Relaxed structures from a DFT study of interstitial Ti in WSe2 (P63/mmc)

They can include metastable forms and reference structures, such as a clean host or a free molecule. Learned potentials proposed many of the starting structures, and made any amorphous part.

A periodic cell (Se36TiW18, charge +4), relaxed in r2SCAN+rVV10:
55
Lattice="9.9001 0 0 4.95 8.5737 0 0 0 13.1509" pbc="T T T"
Ti 9.891 0.006 0.042
Se 1.708 0.988 1.588
Se 4.95 0.96 1.603
Se 8.188 0.998 1.582
Se 3.301 3.815 1.599
Se 6.606 3.818 1.584
Se 9.905 3.841 1.595
Se 4.955 6.601 1.584
Se 8.274 6.666 1.597
Se 11.533 6.664 1.6
W 9.894 1.922 3.236
W 6.609 7.611 3.238
W 13.187 7.617 3.237
W 3.315 1.918 3.266
W 6.58 1.925 3.262
W 4.953 4.734 3.262
W 8.239 4.759 3.258
W 11.555 4.76 3.265
W 9.898 7.63 3.266
Se 1.643 0.954 4.902
Se 4.955 0.965 4.938
Se 8.258 0.957 4.903
Se 3.307 3.816 4.939
Se 6.602 3.814 4.94
Se 9.9 3.805 4.919
Se 4.952 6.677 4.902
Se 8.241 6.677 4.922
Se 11.566 6.682 4.923
Se 3.288 1.894 8.214
Se 6.607 1.897 8.218
Se 9.897 1.901 8.239
Se 4.95 4.764 8.219
Se 8.253 4.763 8.211
Se 11.537 4.761 8.209
Se 6.596 7.614 8.236
Se 9.894 7.602 8.211
Se 13.203 7.618 8.241
W 4.952 0.942 9.875
W 1.666 0.957 9.894
W 8.239 0.964 9.899
W 3.293 3.814 9.876
W 6.612 3.815 9.884
W 9.898 3.833 9.888
W 4.957 6.648 9.898
W 8.264 6.654 9.888
W 11.538 6.657 9.884
Se 3.314 1.908 11.538
Se 6.577 1.907 11.543
Se 4.944 4.734 11.545
Se 11.55 4.758 11.547
Se 9.899 7.616 11.543
Se 9.9 1.944 11.56
Se 8.243 4.756 11.561
Se 6.633 7.593 11.564
Se 13.165 7.594 11.556

A periodic cell (Se36TiW18, charge +2, atomic moments summing to 1.8 μB), relaxed in r2SCAN+rVV10:
55
Lattice="9.9001 0 0 4.95 8.5737 0 0 0 13.1509" pbc="T T T"
Se 1.673 0.968 1.715
Se 4.952 0.959 1.678
Se 8.229 0.973 1.709
Se 3.301 3.817 1.675
Se 6.605 3.819 1.667
Se 9.902 3.823 1.679
Se 4.955 6.649 1.711
Se 8.258 6.672 1.681
Se 11.55 6.674 1.682
W 3.314 1.918 3.342
W 6.579 1.92 3.34
W 4.949 4.741 3.339
W 8.243 4.761 3.339
W 11.548 4.763 3.34
W 9.897 7.623 3.341
W 9.895 1.926 3.356
W 6.614 7.609 3.359
W 13.18 7.612 3.357
Se 1.661 0.964 5.001
Se 4.955 0.962 5.007
Se 8.244 0.965 5.002
Se 3.305 3.817 5.007
Se 6.6 3.815 5.007
Se 9.902 3.824 5.007
Se 4.952 6.663 5.003
Se 8.26 6.669 5.009
Se 11.548 6.671 5.009
Se 3.302 1.903 8.136
Se 6.59 1.905 8.135
Se 9.898 1.911 8.141
Se 4.948 4.75 8.138
Se 8.249 4.759 8.137
Se 11.544 4.756 8.137
Se 6.606 7.609 8.142
Se 9.895 7.612 8.138
Se 13.188 7.609 8.143
W 1.67 0.961 9.787
W 4.953 0.951 9.803
W 8.236 0.965 9.785
W 3.302 3.811 9.804
W 6.606 3.812 9.805
W 9.901 3.833 9.805
W 4.956 6.647 9.788
W 8.27 6.654 9.804
W 11.535 6.656 9.802
Se 9.895 1.924 11.433
Se 6.62 7.602 11.436
Se 13.177 7.606 11.428
Se 3.3 1.9 11.462
Se 6.592 1.901 11.464
Se 4.947 4.75 11.466
Se 8.245 4.755 11.478
Se 11.548 4.756 11.469
Se 9.897 7.615 11.467
Ti 9.897 0 13.148

A periodic cell (Se36TiW18, atomic moments summing to 1.7 μB), relaxed in r2SCAN+rVV10:
55
Lattice="9.9001 0 0 4.95 8.5737 0 0 0 13.1509" pbc="T T T"
Se 4.952 0.958 1.674
Se 3.304 3.809 1.689
Se 6.603 3.819 1.68
Se 9.903 3.823 1.673
Se 4.953 6.675 1.74
Se 8.259 6.671 1.686
Se 11.55 6.676 1.695
Se 1.624 0.949 1.761
Se 8.27 0.957 1.753
W 6.575 1.912 3.347
W 3.319 1.901 3.351
W 9.887 1.979 3.406
W 4.947 4.754 3.351
W 8.266 4.766 3.354
W 11.535 4.761 3.354
W 6.624 7.582 3.398
W 9.894 7.636 3.353
W 13.175 7.595 3.397
Se 1.657 0.961 5.025
Se 4.958 0.966 5.025
Se 8.241 0.965 5.029
Se 3.308 3.808 5.014
Se 6.602 3.814 5.014
Se 4.952 6.653 5.037
Se 8.282 6.662 5.039
Se 11.529 6.665 5.032
Se 9.906 3.855 5.051
Se 3.321 1.909 8.112
Se 6.568 1.912 8.105
Se 9.898 1.92 8.107
Se 4.944 4.718 8.094
Se 8.247 4.76 8.13
Se 11.542 4.766 8.13
Se 6.609 7.607 8.115
Se 9.892 7.607 8.119
Se 13.193 7.612 8.119
W 1.675 0.977 9.747
W 8.225 0.992 9.745
W 4.963 6.595 9.739
W 4.957 0.938 9.791
W 3.314 3.814 9.79
W 6.584 3.807 9.791
W 9.903 3.82 9.793
W 8.274 6.662 9.797
W 11.53 6.672 9.793
Se 3.3 1.898 11.449
Se 9.897 1.898 11.402
Se 6.58 7.616 11.393
Se 13.225 7.624 11.382
Se 6.591 1.902 11.459
Se 4.947 4.751 11.471
Se 8.247 4.754 11.464
Se 11.545 4.764 11.455
Se 9.898 7.615 11.471
Ti 9.895 0.005 13.147

A periodic cell (Se36TiW18, atomic moments summing to 3.4 μB), relaxed in r2SCAN+rVV10:
55
Lattice="9.9001 0 0 4.95 8.5737 0 0 0 13.1509" pbc="T T T"
Se 4.959 0.965 1.692
Se 8.252 0.956 1.743
Se 3.307 3.815 1.691
Se 6.599 3.814 1.692
Se 9.899 3.816 1.695
Se 8.252 6.675 1.69
Se 11.55 6.675 1.702
Se 1.65 0.953 1.758
Se 4.951 6.678 1.751
W 3.317 1.917 3.363
W 6.599 1.908 3.371
W 9.889 1.931 3.403
W 4.945 4.752 3.368
W 8.247 4.773 3.358
W 11.55 4.755 3.356
W 6.63 7.598 3.406
W 9.886 7.627 3.36
W 13.178 7.621 3.406
Se 1.664 0.963 5.039
Se 4.955 0.964 5.028
Se 3.303 3.814 5.027
Se 6.597 3.815 5.024
Se 9.9 3.838 5.032
Se 4.95 6.666 5.047
Se 8.272 6.662 5.046
Se 11.528 6.661 5.032
Se 8.243 0.964 5.059
Se 3.322 1.912 8.112
Se 6.578 1.912 8.098
Se 9.9 1.908 8.098
Se 4.95 4.736 8.112
Se 8.252 4.759 8.12
Se 11.547 4.759 8.117
Se 6.606 7.61 8.086
Se 9.894 7.609 8.117
Se 13.186 7.61 8.105
W 1.672 0.952 9.738
W 8.219 0.975 9.738
W 4.961 6.643 9.741
W 4.964 0.947 9.784
W 3.3 3.818 9.788
W 6.603 3.8 9.787
W 9.905 3.822 9.776
W 8.25 6.665 9.773
W 11.532 6.656 9.781
Se 3.3 1.898 11.442
Se 9.898 1.896 11.392
Se 4.951 4.757 11.449
Se 6.597 7.618 11.402
Se 13.199 7.62 11.386
Se 6.598 1.899 11.455
Se 8.251 4.76 11.453
Se 11.543 4.758 11.453
Se 9.891 7.608 11.452
Ti 9.897 0.002 13.147

A periodic cell (Se36TiW18, charge -2), relaxed in r2SCAN+rVV10:
55
Lattice="9.9001 0 0 4.95 8.5737 0 0 0 13.1509" pbc="T T T"
Ti 3.209 1.883 0.568
Se 1.401 0.804 1.592
Se 5.094 0.905 1.609
Se 3.337 3.981 1.623
Se 8.226 0.968 1.749
Se 6.616 3.819 1.696
Se 9.897 3.81 1.687
Se 4.958 6.642 1.742
Se 8.25 6.664 1.693
Se 11.547 6.668 1.706
W 3.334 1.914 3.316
W 9.876 1.94 3.396
W 6.601 1.969 3.415
W 5.011 4.74 3.416
W 8.255 4.759 3.373
W 11.52 4.761 3.375
W 6.617 7.581 3.403
W 9.882 7.596 3.38
W 13.186 7.601 3.375
Se 8.254 0.949 5.045
Se 1.69 0.979 4.989
Se 4.937 0.955 5.014
Se 3.298 3.793 5.007
Se 11.538 6.661 5.031
Se 6.642 3.831 5.087
Se 9.901 3.821 5.051
Se 4.955 6.671 5.052
Se 8.262 6.661 5.052
Se 3.308 1.906 8.134
Se 6.62 1.916 8.097
Se 9.881 1.904 8.09
Se 4.973 4.772 8.1
Se 11.529 4.771 8.099
Se 6.589 7.61 8.097
Se 9.909 7.593 8.091
Se 13.192 7.618 8.143
Se 8.259 4.768 8.162
W 1.589 0.926 9.748
W 5.021 0.897 9.744
W 3.297 3.891 9.748
W 8.254 0.977 9.787
W 6.587 3.799 9.787
W 9.938 3.778 9.795
W 4.968 6.665 9.784
W 8.252 6.724 9.79
W 11.527 6.654 9.785
Se 3.312 1.902 11.3
Se 8.257 4.77 11.438
Se 6.592 1.902 11.459
Se 9.911 1.889 11.475
Se 4.947 4.762 11.455
Se 11.558 4.758 11.472
Se 6.589 7.64 11.465
Se 9.904 7.626 11.471
Se 13.197 7.62 11.451

A periodic cell (Se36TiW18, charge -2, atomic moments summing to 1.6 μB), relaxed in r2SCAN+rVV10:
55
Lattice="9.9001 0 0 4.95 8.5737 0 0 0 13.1509" pbc="T T T"
Ti 3.201 1.819 0.475
Se 1.454 0.845 1.688
Se 5.078 0.912 1.685
Se 8.248 0.973 1.737
Se 6.618 3.813 1.71
Se 9.906 3.811 1.702
Se 3.314 3.916 1.657
Se 4.951 6.652 1.731
Se 8.249 6.671 1.705
Se 11.548 6.662 1.732
W 6.621 1.937 3.416
W 9.857 1.95 3.423
W 3.349 1.955 3.37
W 4.969 4.74 3.399
W 11.535 4.74 3.401
W 8.262 4.766 3.38
W 6.604 7.563 3.409
W 9.875 7.603 3.397
W 13.194 7.624 3.382
Se 1.688 0.974 5.002
Se 4.947 0.96 5.042
Se 11.55 6.668 5.039
Se 8.25 0.944 5.077
Se 3.305 3.813 5.055
Se 6.628 3.83 5.07
Se 9.893 3.832 5.077
Se 4.942 6.662 5.055
Se 8.258 6.657 5.066
Se 3.304 1.911 8.104
Se 6.627 1.914 8.073
Se 9.882 1.9 8.085
Se 4.987 4.779 8.085
Se 8.257 4.768 8.15
Se 11.514 4.775 8.075
Se 6.586 7.609 8.083
Se 9.908 7.588 8.081
Se 13.192 7.619 8.135
W 1.598 0.922 9.732
W 5.027 0.909 9.715
W 3.294 3.906 9.713
W 8.246 0.977 9.778
W 6.592 3.784 9.775
W 9.937 3.779 9.781
W 11.529 6.646 9.774
W 4.971 6.669 9.777
W 8.245 6.725 9.778
Se 3.33 1.935 11.252
Se 4.944 4.757 11.438
Se 8.254 4.768 11.424
Se 9.905 7.633 11.45
Se 13.191 7.619 11.438
Se 6.58 1.897 11.455
Se 9.915 1.886 11.465
Se 11.561 4.751 11.456
Se 6.591 7.643 11.458

A periodic cell (Se36TiW18, charge -4, atomic moments summing to 1.6 μB), relaxed in r2SCAN+rVV10:
55
Lattice="9.9001 0 0 4.95 8.5737 0 0 0 13.1509" pbc="T T T"
Ti 3.277 1.894 0.458
Se 1.501 0.867 1.656
Se 5.068 0.898 1.673
Se 6.616 3.823 1.68
Se 9.902 3.804 1.683
Se 3.318 3.936 1.674
Se 4.966 6.648 1.737
Se 8.251 6.67 1.701
Se 11.538 6.659 1.731
Se 8.239 0.978 1.759
W 3.324 1.893 3.364
W 6.585 1.987 3.414
W 9.884 1.961 3.417
W 5.013 4.735 3.409
W 8.256 4.755 3.381
W 11.502 4.75 3.402
W 6.62 7.583 3.413
W 9.873 7.593 3.41
W 13.19 7.594 3.376
Se 8.236 0.947 5.044
Se 1.669 0.969 5.03
Se 4.941 0.956 5.049
Se 3.299 3.792 5.03
Se 11.55 6.665 5.047
Se 6.636 3.837 5.102
Se 9.882 3.821 5.083
Se 4.947 6.663 5.056
Se 8.248 6.651 5.075
Se 3.307 1.907 8.113
Se 6.622 1.922 8.067
Se 9.874 1.892 8.059
Se 4.985 4.765 8.082
Se 11.517 4.781 8.061
Se 6.572 7.606 8.054
Se 9.915 7.581 8.069
Se 13.196 7.621 8.147
Se 8.269 4.775 8.17
W 1.567 0.902 9.717
W 5.043 0.885 9.719
W 3.275 3.922 9.72
W 8.24 1.004 9.778
W 9.973 3.747 9.778
W 6.58 3.779 9.779
W 11.518 6.637 9.775
W 4.988 6.652 9.776
W 8.228 6.772 9.774
Se 3.306 1.909 11.245
Se 8.269 4.78 11.404
Se 13.197 7.623 11.435
Se 6.572 1.907 11.472
Se 9.92 1.873 11.48
Se 4.942 4.745 11.455
Se 11.561 4.756 11.478
Se 9.905 7.63 11.467
Se 6.583 7.66 11.478

A periodic cell (Se36TiW18, charge -3, atomic moments summing to 0.8 μB), relaxed in r2SCAN+rVV10:
55
Lattice="9.9001 0 0 4.95 8.5737 0 0 0 13.1509" pbc="T T T"
Ti 3.206 1.849 0.496
Se 5.082 0.896 1.644
Se 3.311 3.941 1.636
Se 1.447 0.839 1.655
Se 6.618 3.82 1.686
Se 9.901 3.806 1.689
Se 4.956 6.641 1.732
Se 8.249 6.671 1.697
Se 11.549 6.659 1.722
Se 8.238 0.978 1.757
W 3.356 1.929 3.348
W 6.59 1.973 3.414
W 9.874 1.96 3.42
W 4.998 4.73 3.403
W 11.515 4.748 3.393
W 8.257 4.76 3.377
W 6.609 7.571 3.404
W 9.881 7.598 3.391
W 13.192 7.601 3.378
Se 1.694 0.978 4.999
Se 4.944 0.954 5.039
Se 3.302 3.802 5.031
Se 11.548 6.666 5.038
Se 8.242 0.949 5.052
Se 6.636 3.837 5.088
Se 9.89 3.83 5.077
Se 4.95 6.662 5.053
Se 8.258 6.661 5.059
Se 3.31 1.906 8.123
Se 6.626 1.919 8.079
Se 9.879 1.898 8.078
Se 4.982 4.776 8.089
Se 11.522 4.775 8.082
Se 6.583 7.612 8.082
Se 9.91 7.582 8.072
Se 13.191 7.617 8.143
Se 8.259 4.769 8.163
W 1.583 0.923 9.738
W 5.036 0.883 9.724
W 3.293 3.908 9.729
W 8.248 0.984 9.782
W 6.58 3.791 9.78
W 9.95 3.766 9.786
W 11.517 6.649 9.778
W 4.974 6.665 9.781
W 8.245 6.742 9.782
Se 3.331 1.914 11.271
Se 8.259 4.772 11.422
Se 13.192 7.62 11.445
Se 6.581 1.901 11.461
Se 9.915 1.885 11.477
Se 4.944 4.76 11.453
Se 11.561 4.755 11.47
Se 9.901 7.63 11.471
Se 6.59 7.652 11.471

A periodic cell (Se36TiW18, charge -3, atomic moments summing to 2.5 μB), relaxed in r2SCAN+rVV10:
55
Lattice="9.9001 0 0 4.95 8.5737 0 0 0 13.1509" pbc="T T T"
Ti 3.283 1.891 0.445
Se 1.516 0.879 1.677
Se 5.058 0.906 1.704
Se 8.246 0.972 1.736
Se 6.61 3.81 1.704
Se 9.912 3.808 1.703
Se 3.319 3.924 1.693
Se 4.96 6.662 1.743
Se 8.25 6.668 1.712
Se 11.541 6.659 1.73
W 3.289 1.931 3.393
W 6.619 1.946 3.414
W 9.876 1.934 3.414
W 4.985 4.744 3.411
W 8.253 4.755 3.382
W 11.533 4.756 3.411
W 6.618 7.587 3.419
W 9.878 7.578 3.415
W 13.183 7.621 3.381
Se 1.659 0.961 5.042
Se 4.935 0.959 5.036
Se 8.245 0.944 5.071
Se 3.304 3.811 5.06
Se 6.629 3.822 5.084
Se 9.889 3.818 5.076
Se 8.246 6.646 5.075
Se 4.941 6.671 5.055
Se 11.554 6.668 5.06
Se 3.303 1.909 8.099
Se 6.622 1.917 8.059
Se 9.873 1.896 8.059
Se 4.99 4.769 8.078
Se 11.513 4.779 8.064
Se 6.575 7.603 8.058
Se 9.915 7.586 8.073
Se 13.196 7.623 8.136
Se 8.266 4.772 8.158
W 1.573 0.906 9.71
W 5.036 0.905 9.712
W 3.286 3.916 9.709
W 8.237 0.998 9.773
W 6.588 3.771 9.773
W 9.957 3.754 9.774
W 11.528 6.641 9.77
W 4.982 6.656 9.771
W 8.232 6.755 9.77
Se 3.301 1.918 11.232
Se 4.945 4.744 11.444
Se 8.264 4.776 11.407
Se 9.908 7.633 11.449
Se 13.197 7.623 11.43
Se 6.571 1.902 11.467
Se 9.92 1.874 11.47
Se 11.563 4.752 11.46
Se 6.583 7.653 11.46

A periodic cell (Se36TiW18, charge -1, atomic moments summing to 4 μB), relaxed in r2SCAN+rVV10:
55
Lattice="9.9001 0 0 4.95 8.5737 0 0 0 13.1509" pbc="T T T"
Ti 3.29 1.906 0.431
Se 1.541 0.89 1.733
Se 5.052 0.902 1.734
Se 8.25 0.967 1.747
Se 6.609 3.816 1.723
Se 9.906 3.81 1.722
Se 3.308 3.923 1.737
Se 4.96 6.662 1.744
Se 8.253 6.673 1.725
Se 11.544 6.664 1.738
W 3.296 1.9 3.397
W 6.616 1.938 3.421
W 9.871 1.935 3.426
W 4.985 4.762 3.419
W 8.256 4.763 3.392
W 11.515 4.766 3.422
W 6.607 7.577 3.426
W 9.887 7.583 3.423
W 13.192 7.612 3.392
Se 8.244 0.942 5.072
Se 1.654 0.954 5.052
Se 4.944 0.954 5.051
Se 3.301 3.804 5.05
Se 6.625 3.824 5.082
Se 9.886 3.821 5.083
Se 4.939 6.668 5.072
Se 8.252 6.652 5.081
Se 11.558 6.671 5.072
Se 3.302 1.905 8.071
Se 6.628 1.921 8.071
Se 9.869 1.913 8.07
Se 4.981 4.776 8.074
Se 8.256 4.767 8.128
Se 11.521 4.778 8.072
Se 6.59 7.591 8.067
Se 9.903 7.586 8.069
Se 13.196 7.619 8.118
W 1.593 0.918 9.691
W 5.015 0.913 9.693
W 3.301 3.885 9.695
W 8.25 0.969 9.764
W 6.597 3.806 9.767
W 9.922 3.797 9.767
W 4.966 6.663 9.763
W 8.249 6.7 9.765
W 11.535 6.661 9.762
Se 3.3 1.901 11.21
Se 6.58 1.897 11.428
Se 9.917 1.888 11.43
Se 4.937 4.751 11.426
Se 8.255 4.768 11.424
Se 11.565 4.753 11.43
Se 6.594 7.644 11.429
Se 9.9 7.637 11.43
Se 13.196 7.618 11.427

A periodic cell (Se36TiW18, charge +1, atomic moments summing to 2.5 μB), relaxed in r2SCAN+rVV10:
55
Lattice="9.9001 0 0 4.95 8.5737 0 0 0 13.1509" pbc="T T T"
Se 4.952 0.959 1.686
Se 3.302 3.817 1.686
Se 6.605 3.82 1.681
Se 9.902 3.813 1.692
Se 8.25 6.675 1.693
Se 11.555 6.676 1.697
Se 1.65 0.956 1.759
Se 8.25 0.96 1.755
Se 4.953 6.675 1.756
W 3.317 1.917 3.357
W 6.58 1.919 3.356
W 9.895 1.937 3.402
W 4.949 4.745 3.356
W 8.252 4.766 3.354
W 11.545 4.763 3.354
W 6.623 7.605 3.404
W 9.895 7.622 3.355
W 13.174 7.609 3.402
Se 1.668 0.967 5.034
Se 4.954 0.96 5.019
Se 8.235 0.968 5.036
Se 3.304 3.816 5.019
Se 6.603 3.816 5.018
Se 9.903 3.837 5.032
Se 4.951 6.655 5.037
Se 8.273 6.662 5.035
Se 11.531 6.662 5.032
Se 3.318 1.912 8.112
Se 6.577 1.912 8.109
Se 9.898 1.918 8.108
Se 4.947 4.737 8.112
Se 8.247 4.758 8.127
Se 11.545 4.758 8.126
Se 6.615 7.606 8.108
Se 9.895 7.613 8.125
Se 13.181 7.607 8.11
W 1.676 0.965 9.742
W 8.226 0.969 9.74
W 4.955 6.637 9.742
W 4.954 0.951 9.79
W 3.304 3.811 9.79
W 6.597 3.807 9.79
W 9.9 3.829 9.788
W 8.269 6.654 9.788
W 11.532 6.657 9.787
Se 3.295 1.897 11.447
Se 9.896 1.899 11.388
Se 6.599 7.614 11.389
Se 13.2 7.618 11.385
Se 6.6 1.898 11.451
Se 4.948 4.761 11.452
Se 8.245 4.754 11.463
Se 11.547 4.757 11.458
Se 9.898 7.615 11.458
Ti -0.001 0 13.148

A periodic cell (Se36TiW18, charge +3, atomic moments summing to 0.9 μB), relaxed in r2SCAN+rVV10:
55
Lattice="9.9001 0 0 4.95 8.5737 0 0 0 13.1509" pbc="T T T"
Ti 14.836 8.567 0.014
Se 4.946 0.956 1.636
Se 8.221 1.007 1.644
Se 3.296 3.813 1.633
Se 6.602 3.816 1.625
Se 9.902 3.833 1.635
Se 4.977 6.623 1.647
Se 8.265 6.667 1.637
Se 11.54 6.668 1.634
Se 1.683 0.977 1.661
W 3.315 1.918 3.306
W 6.574 1.919 3.3
W 9.897 1.93 3.307
W 4.946 4.734 3.299
W 8.241 4.76 3.3
W 11.551 4.762 3.3
W 6.616 7.61 3.308
W 9.898 7.627 3.301
W 13.19 7.618 3.285
Se 8.246 0.958 4.95
Se 4.948 6.667 4.95
Se 1.654 0.96 4.959
Se 4.953 0.96 4.973
Se 3.303 3.816 4.973
Se 6.596 3.811 4.972
Se 9.901 3.82 4.968
Se 8.255 6.67 4.969
Se 11.564 6.68 4.959
Se 3.289 1.896 8.183
Se 6.595 1.904 8.174
Se 9.902 1.908 8.193
Se 4.95 4.753 8.175
Se 8.256 4.764 8.176
Se 11.544 4.758 8.172
Se 6.605 7.615 8.192
Se 9.895 7.612 8.173
Se 13.194 7.613 8.185
W 4.953 0.947 9.842
W 8.234 0.965 9.835
W 3.299 3.812 9.843
W 6.609 3.814 9.845
W 9.904 3.836 9.847
W 4.955 6.644 9.835
W 8.274 6.657 9.847
W 11.534 6.656 9.839
W 1.662 0.957 9.853
Se 3.309 1.905 11.508
Se 6.586 1.906 11.506
Se 9.878 1.938 11.498
Se 4.949 4.742 11.507
Se 8.248 4.758 11.52
Se 11.554 4.76 11.512
Se 6.62 7.578 11.501
Se 9.903 7.618 11.509
Se 13.17 7.598 11.479

A periodic cell (Se36TiW18, atomic moments summing to 1.8 μB), relaxed in r2SCAN+rVV10:
55
Lattice="9.9001 0 0 4.95 8.5737 0 0 0 13.1509" pbc="T T T"
Se 1.661 0.976 1.517
Se 8.209 0.98 1.534
Se 4.945 6.644 1.541
Se 4.927 0.9 1.648
Se 3.243 3.832 1.635
Se 6.605 3.824 1.62
Se 9.89 3.842 1.644
Se 8.26 6.664 1.632
Se 11.543 6.674 1.586
W 9.9 1.834 3.19
W 6.545 7.683 3.185
W 13.219 7.651 3.191
W 3.247 1.893 3.255
W 6.588 1.904 3.257
W 4.932 4.76 3.258
W 8.229 4.774 3.315
W 11.506 4.849 3.314
W 9.934 7.526 3.316
Se 4.939 0.939 4.918
Se 1.624 0.951 4.912
Se 8.254 0.958 4.887
Se 3.282 3.823 4.926
Se 6.562 3.801 4.935
Se 4.951 6.693 4.875
Se 9.882 3.615 4.978
Se 8.044 6.759 4.992
Se 11.756 6.787 5.029
Ti 9.899 5.732 6.057
Se 3.303 1.897 8.207
Se 6.609 1.896 8.202
Se 9.905 1.895 8.223
Se 4.956 4.763 8.203
Se 8.268 4.762 8.219
Se 11.536 4.756 8.213
Se 6.599 7.617 8.223
Se 9.901 7.596 8.213
Se 13.209 7.618 8.217
W 1.664 0.951 9.882
W 4.965 0.955 9.869
W 8.253 0.953 9.881
W 3.313 3.81 9.869
W 6.606 3.802 9.87
W 9.907 3.803 9.894
W 4.958 6.663 9.882
W 8.251 6.663 9.89
W 11.562 6.66 9.882
Se 3.316 1.905 11.534
Se 6.596 1.905 11.538
Se 9.904 1.893 11.547
Se 4.955 4.748 11.535
Se 8.245 4.751 11.546
Se 11.562 4.754 11.543
Se 6.601 7.615 11.548
Se 9.907 7.618 11.536
Se 13.202 7.614 11.545

A periodic cell (Se36TiW18, atomic moments summing to 1.6 μB), relaxed in r2SCAN+rVV10:
55
Lattice="9.9001 0 0 4.95 8.5737 0 0 0 13.1509" pbc="T T T"
Ti 9.726 1.695 0.558
Se 7.815 0.754 1.521
Se 1.808 0.941 1.713
Se 4.907 0.965 1.733
Se 3.334 3.823 1.718
Se 6.605 3.815 1.693
Se 9.942 3.854 1.702
Se 11.531 6.618 1.715
Se 4.969 6.679 1.683
Se 8.259 6.655 1.722
W 13.189 7.585 3.34
W 3.325 1.942 3.427
W 6.547 1.926 3.376
W 10.031 1.937 3.39
W 8.251 4.728 3.373
W 11.585 4.741 3.397
W 4.975 4.779 3.365
W 6.6 7.63 3.376
W 9.9 7.614 3.378
Se 8.303 0.979 4.934
Se 6.611 3.823 5.04
Se 4.959 6.689 5.023
Se 8.251 6.653 5.02
Se 11.573 6.677 5.033
Se 1.693 0.944 5.076
Se 4.973 0.945 5.066
Se 3.348 3.85 5.07
Se 9.919 3.821 5.054
Se 3.327 1.895 8.104
Se 6.593 1.884 8.122
Se 9.899 1.887 8.119
Se 4.951 4.744 8.144
Se 8.224 4.753 8.107
Se 11.574 4.762 8.108
Se 6.599 7.572 8.104
Se 9.896 7.596 8.14
Se 13.196 7.596 8.124
W 1.704 0.902 9.733
W 9.903 3.857 9.738
W 4.954 0.941 9.792
W 8.226 0.923 9.773
W 3.299 3.79 9.791
W 6.611 3.787 9.793
W 8.239 6.644 9.79
W 4.954 6.664 9.794
W 11.559 6.651 9.795
Se 9.947 1.913 11.3
Se 3.292 1.874 11.446
Se 11.542 4.742 11.448
Se 6.598 1.881 11.459
Se 4.948 4.741 11.454
Se 8.255 4.738 11.454
Se 6.6 7.61 11.453
Se 9.891 7.596 11.453
Se 13.2 7.603 11.46

A periodic cell (Se76TiW38, atomic moments summing to 1.8 μB), relaxed in r2SCAN+rVV10:
115
Lattice="-11.5501 -8.5737 0 -13.2001 5.7158 0 -6.6001 0 -13.1509" pbc="T T T"
Se -24.758 -4.755 -11.507
Se -21.451 -4.758 -11.503
Se -18.152 -4.772 -11.495
Se -14.846 -4.757 -11.504
Se -26.4 -1.899 -11.504
Se -23.101 -1.901 -11.516
Se -19.8 -1.908 -11.508
Se -16.5 -1.913 -11.509
Se -13.193 -1.895 -11.511
Se -9.892 -1.893 -11.496
Se -24.743 0.963 -11.507
Se -21.451 0.954 -11.502
Se -18.151 0.952 -11.505
Se -14.861 0.962 -11.513
Se -11.554 0.96 -11.505
Se -16.513 3.823 -11.494
Se -16.497 -7.614 -11.411
Se -8.253 0.957 -11.407
Se -19.8 3.805 -11.411
W -14.852 -0.945 -9.851
W -18.15 -6.62 -9.764
W -14.823 -6.645 -9.818
W -26.408 -3.804 -9.834
W -23.1 -3.8 -9.846
W -19.796 -3.807 -9.833
W -16.503 -3.815 -9.833
W -13.2 -3.8 -9.845
W -21.455 -0.952 -9.845
W -18.149 -0.952 -9.845
W -8.284 -0.974 -9.767
W -24.747 -0.949 -9.845
W -11.548 -0.945 -9.835
W -23.099 1.92 -9.833
W -19.799 1.876 -9.818
W -16.506 1.915 -9.835
W -13.207 1.907 -9.846
W -9.931 1.924 -9.82
W -18.121 4.748 -9.767
Se -11.552 -4.76 -8.181
Se -21.46 -4.746 -8.166
Se -14.838 -4.743 -8.164
Se -26.383 -1.899 -8.164
Se -23.101 -1.901 -8.179
Se -19.801 -1.897 -8.179
Se -16.495 -1.899 -8.182
Se -13.207 -1.897 -8.182
Se -21.459 0.94 -8.166
Se -18.143 0.938 -8.164
Se -14.853 0.952 -8.181
Se -11.57 0.96 -8.165
Se -13.197 3.814 -8.182
Se -16.478 -7.605 -8.132
Se -18.152 -4.724 -8.133
Se -9.934 -1.916 -8.135
Se -8.272 0.966 -8.134
Se -19.801 3.785 -8.13
Se -16.473 3.797 -8.138
Se -18.153 -6.671 -4.968
Se -14.878 -6.654 -5.014
Se -11.549 -6.643 -5.021
Se -23.079 -3.824 -5.017
Se -19.78 -3.818 -4.985
Se -16.498 -3.809 -4.97
Se -13.208 -3.795 -4.988
Se -9.891 -3.798 -4.986
Se -18.143 -0.961 -4.969
Se -14.856 -0.958 -4.968
Se -11.549 -0.96 -4.972
Se -8.25 -0.956 -4.972
Se -4.968 -0.958 -4.987
Se -21.416 -0.942 -5.015
Se -19.798 1.902 -4.97
Se -16.513 1.885 -4.987
Se -13.198 1.866 -5.018
Se -9.89 1.888 -4.984
Se -14.872 4.746 -5.019
W -13.23 -7.606 -3.385
W -23.067 -1.884 -3.384
W -13.2 3.763 -3.387
W -21.42 -4.781 -3.33
W -18.143 -4.765 -3.305
W -14.844 -4.773 -3.316
W -8.252 -4.778 -3.318
W -11.551 -4.733 -3.333
W -19.802 -1.912 -3.316
W -16.499 -1.912 -3.3
W -13.201 -1.906 -3.306
W -9.896 -1.906 -3.306
W -6.603 -1.908 -3.306
W -18.151 0.943 -3.306
W -11.554 0.95 -3.318
W -8.25 0.943 -3.305
W -4.942 0.947 -3.318
W -14.847 0.958 -3.318
W -16.529 3.787 -3.334
Se -14.838 -6.681 -1.657
Se -11.551 -6.662 -1.741
Se -23.098 -3.815 -1.742
Se -21.459 -0.965 -1.655
Se -13.199 1.915 -1.656
Se -14.854 4.756 -1.742
Se -19.796 -3.817 -1.646
Se -16.489 -3.82 -1.638
Se -13.199 -3.809 -1.646
Se -9.9 -3.812 -1.649
Se -6.607 -3.821 -1.644
Se -18.157 -0.963 -1.64
Se -8.25 -0.957 -1.635
Se -4.951 -0.959 -1.647
Se -14.85 -0.944 -1.642
Se -11.55 -0.95 -1.643
Se -16.505 1.9 -1.647
Se -9.9 1.9 -1.648
Se -6.593 1.897 -1.644
Ti -0.005 0.003 -0.001
